Ta3CuAl2 (Pm)

Ta3CuAl2 was built from Ti3CuAl2 (Pm; itself made from Al by substitution) by replacing Ti by Ta.

How was it computed?
PBEsol: plane-wave DFT (our DFT code), gave the structure

Computing times, on virtual CPUs of a shared AMD EPYC server
Method | k-points | One run
PBEsol (our DFT code) | 8×12×5 | 65 s on 1 CPU
r2SCAN (our DFT code) | 8×12×5 | 1.8 min on 1 CPU
mBEEF (VASP) | 8×12×5 | not given
HSE06 (our DFT code) | 7×10×4 | 2.1 min on 2 CPUs
HSE12+SOC (our DFT code) | 7×10×4 | 3.5 min on 12 CPUs
One run is the wall time to compute the 6-atom cell from scratch, at fixed geometry with those k-points, plus any analysis of its bands, orbitals and charges, which differs between methods.

The plasma energy is the unscreened one, from the bands' slopes on the Fermi surface, which was sampled on a fine grid of its own, and not on the k-mesh. It is not the plasmon's energy, which is shifted by transitions between bands. Among metals that have been measured, Drude fits to optical data mostly come within 10% of such values for simple and noble metals. They are up to about 40% lower for transition metals and their compounds, and lower still for strongly correlated ones. The mean over directions is a root mean square. Spin-orbit coupling can matter with Ta: in tests on metals with 5d elements, it lowered the plasma energy by 5% typically and 17% at most. The product ρλ of resistivity and mean free path follows from the Fermi surface alone, which was sampled on a fine grid of its own, and not on the k-mesh. It assumes one mean free path λ for all electrons, and gives neither ρ nor λ by itself. The smaller it is, the less resistivity a thin film's or wire's surfaces add. As a guide to real films it is rough: among metals that have been measured, fits to resistivity against thickness match it for some, and are larger for most, at times tenfold. The mean over directions is a harmonic one. Spin-orbit coupling can matter with Ta: in tests on W and Pt, it raised ρλ by 10 to 25%.

What does the calculation predict?
Formation energy (eV/atom): PBEsol gives −0.017
Volume per atom (Å³): PBEsol gives 16.16
Drude plasma energy (mean over directions), in eV: PBEsol gives 3.31
Resistivity times mean free path, ρλ (mean over directions), in 10⁻¹⁶ Ω m²: PBEsol gives 16.9

It has no band gap in PBEsol, and the states at the Fermi level are mainly Ta d. It has none in HSE06 or HSE12+SOC either. The machine-learned potential PET-OMAD-S has no result, as it relaxes the parent to another structure. The force field EAM has no result, as it relaxes the parent to another structure.

What is known of its stability?
At 0 K, PBEsol finds it unstable against strain.

Where are the atoms?
The crystal is monoclinic (Pm). Its primitive cell in POSCAR format:
Ta3CuAl2
1.0
4.9088 0 -0.088
0 2.8742 0
-0.1417 0 6.8748
Al Ta Cu
2 3 1
Direct
0.4883 0.5 0.9888
0.812 0.5 0.6624
0.994 0 0.9921
0.1838 0.5 0.3482
0.6752 0 0.326
0.3468 0 0.6825